Relaxed structures: Pd8Ni3Pt

A uniaxial stress strained Pd8Ni3Pt along [100]. Positive strain is tensile. Indices refer to the conventional cell of the ordered crystal (P1). The atoms and the rest of the lattice relaxed, so that the only stress is the imposed one.

Pd8Ni3Pt (P1), -1.6% uniaxial strain along [100], spin-polarized, relaxed in PBEsol:
12
Lattice="-5.1313 0.0246 -0.0041 -1.3726 -0.0168 -5.232 1.0432 -6.1467 -3.0764" pbc="T T T"
Pd -5.359 -4.406 -6.925
Ni -3.4 -5.951 -6.074
Pd -4.046 -2.231 -5.898
Pd -2.099 -3.918 -5.045
Ni -2.697 -0.197 -4.84
Pd -4.692 -4.407 -4.329
Pd -0.818 -1.757 -3.968
Pt -2.696 -5.957 -3.456
Pd -3.378 -2.175 -3.279
Pd -1.399 -3.903 -2.403
Ni -2.042 -0.192 -2.275
Pd -0.138 -1.741 -1.381

Pd8Ni3Pt (P1), -1.6% uniaxial strain along [100], spin-polarized, relaxed in r2SCAN:
12
Lattice="-5.1881 0.0353 0.0122 -1.3711 -0.0087 -5.276 1.077 -6.2158 -3.1017" pbc="T T T"
Pd -5.4 -4.441 -6.959
Ni -3.46 -6.022 -6.097
Pd -4.036 -2.206 -5.944
Pd -2.121 -3.988 -5.089
Ni -2.696 -0.174 -4.908
Pd -4.731 -4.423 -4.338
Pd -0.809 -1.77 -3.997
Pt -2.729 -6.028 -3.469
Pd -3.382 -2.132 -3.306
Pd -1.422 -3.938 -2.426
Ni -2.009 -0.181 -2.269
Pd -0.097 -1.832 -1.392

Pd8Ni3Pt (P1), -0.8% uniaxial strain along [100], spin-polarized, relaxed in PBEsol:
12
Lattice="-5.175 0.0112 -0.0023 -1.3825 -0.016 -5.2215 1.0376 -6.1119 -3.0659" pbc="T T T"
Pd -5.416 -4.391 -6.908
Ni -3.442 -5.924 -6.056
Pd -4.08 -2.227 -5.886
Pd -2.123 -3.902 -5.03
Ni -2.724 -0.199 -4.831
Pd -4.741 -4.394 -4.317
Pd -0.827 -1.747 -3.957
Pt -2.734 -5.932 -3.443
Pd -3.41 -2.17 -3.273
Pd -1.42 -3.889 -2.394
Ni -2.063 -0.194 -2.269
Pd -0.141 -1.732 -1.375

Pd8Ni3Pt (P1), -0.8% uniaxial strain along [100], spin-polarized, relaxed in r2SCAN:
12
Lattice="-5.2322 0.0237 0.0111 -1.3842 -0.0082 -5.2669 1.0716 -6.1821 -3.0919" pbc="T T T"
Pd -5.461 -4.423 -6.948
Ni -3.506 -5.997 -6.079
Pd -4.073 -2.2 -5.938
Pd -2.147 -3.972 -5.073
Ni -2.724 -0.176 -4.903
Pd -4.783 -4.407 -4.331
Pd -0.82 -1.763 -3.985
Pt -2.771 -6.003 -3.458
Pd -3.415 -2.124 -3.303
Pd -1.443 -3.927 -2.416
Ni -2.028 -0.182 -2.266
Pd -0.1 -1.826 -1.385

Pd8Ni3Pt (P1), +0.8% uniaxial strain along [100], spin-polarized, relaxed in PBEsol:
12
Lattice="-5.2591 -0.0102 0.0021 -1.4006 -0.0128 -5.2034 1.0319 -6.0454 -3.0467" pbc="T T T"
Pd -5.521 -4.366 -6.876
Ni -3.51 -5.866 -6.026
Pd -4.147 -2.22 -5.862
Pd -2.162 -3.861 -5.004
Ni -2.779 -0.205 -4.81
Pd -4.833 -4.373 -4.294
Pd -0.844 -1.719 -3.939
Pt -2.794 -5.877 -3.422
Pd -3.473 -2.163 -3.256
Pd -1.451 -3.853 -2.378
Ni -2.107 -0.202 -2.256
Pd -0.147 -1.705 -1.365

Pd8Ni3Pt (P1), +0.8% uniaxial strain along [100], spin-polarized, relaxed in r2SCAN:
12
Lattice="-5.3173 0.0058 0.0079 -1.4103 -0.0032 -5.2484 1.0653 -6.1222 -3.0688" pbc="T T T"
Pd -5.575 -4.39 -6.923
Ni -3.589 -5.944 -6.05
Pd -4.145 -2.187 -5.917
Pd -2.196 -3.936 -5.046
Ni -2.777 -0.177 -4.886
Pd -4.88 -4.382 -4.315
Pd -0.841 -1.742 -3.964
Pt -2.84 -5.955 -3.438
Pd -3.478 -2.113 -3.29
Pd -1.479 -3.9 -2.399
Ni -2.067 -0.185 -2.257
Pd -0.106 -1.806 -1.373

Pd8Ni3Pt (P1), +1.6% uniaxial strain along [100], spin-polarized, relaxed in PBEsol:
12
Lattice="-5.3009 -0.0215 0.0062 -1.4077 -0.0116 -5.1989 1.0297 -6.0063 -3.0407" pbc="T T T"
Pd -5.572 -4.356 -6.863
Ni -3.537 -5.828 -6.017
Pd -4.182 -2.22 -5.853
Pd -2.176 -3.833 -4.997
Ni -2.808 -0.213 -4.8
Pd -4.88 -4.366 -4.285
Pd -0.85 -1.697 -3.934
Pt -2.817 -5.841 -3.415
Pd -3.507 -2.163 -3.249
Pd -1.462 -3.825 -2.374
Ni -2.132 -0.211 -2.252
Pd -0.15 -1.682 -1.362

Pd8Ni3Pt (P1), +1.6% uniaxial strain along [100], spin-polarized, relaxed in r2SCAN:
12
Lattice="-5.3594 -0.0027 0.0065 -1.423 0.0008 -5.2418 1.0628 -6.089 -3.0572" pbc="T T T"
Pd -5.631 -4.372 -6.911
Ni -3.628 -5.912 -6.039
Pd -4.182 -2.18 -5.906
Pd -2.219 -3.913 -5.036
Ni -2.805 -0.179 -4.876
Pd -4.928 -4.37 -4.306
Pd -0.852 -1.726 -3.958
Pt -2.87 -5.926 -3.43
Pd -3.511 -2.108 -3.281
Pd -1.494 -3.881 -2.393
Ni -2.088 -0.189 -2.25
Pd -0.11 -1.792 -1.37

Pd8Ni3Pt (P1), +1.6% uniaxial strain along [100], other dimensions held, spin-polarized, relaxed in PBEsol:
12
Lattice="-5.3009 0.0004 -0.0007 -1.4144 -0.0145 -5.2116 1.0509 -6.0793 -3.0557" pbc="T T T"
Pd -5.56 -4.389 -6.895
Ni -3.523 -5.89 -6.043
Pd -4.181 -2.229 -5.875
Pd -2.169 -3.876 -5.016
Ni -2.809 -0.207 -4.817
Pd -4.862 -4.397 -4.309
Pd -0.851 -1.722 -3.944
Pt -2.8 -5.901 -3.435
Pd -3.501 -2.171 -3.265
Pd -1.453 -3.867 -2.386
Ni -2.13 -0.204 -2.26
Pd -0.147 -1.707 -1.366

Pd8Ni3Pt (P1), +1.6% uniaxial strain along [100], other dimensions held, spin-polarized, relaxed in r2SCAN:
12
Lattice="-5.3595 0.0151 0.0096 -1.4199 -0.006 -5.2566 1.0852 -6.1534 -3.0801" pbc="T T T"
Pd -5.611 -4.408 -6.94
Ni -3.607 -5.97 -6.064
Pd -4.17 -2.191 -5.929
Pd -2.203 -3.956 -5.057
Ni -2.799 -0.177 -4.895
Pd -4.907 -4.401 -4.327
Pd -0.846 -1.749 -3.969
Pt -2.85 -5.98 -3.447
Pd -3.503 -2.116 -3.296
Pd -1.482 -3.917 -2.406
Ni -2.084 -0.185 -2.259
Pd -0.102 -1.816 -1.375
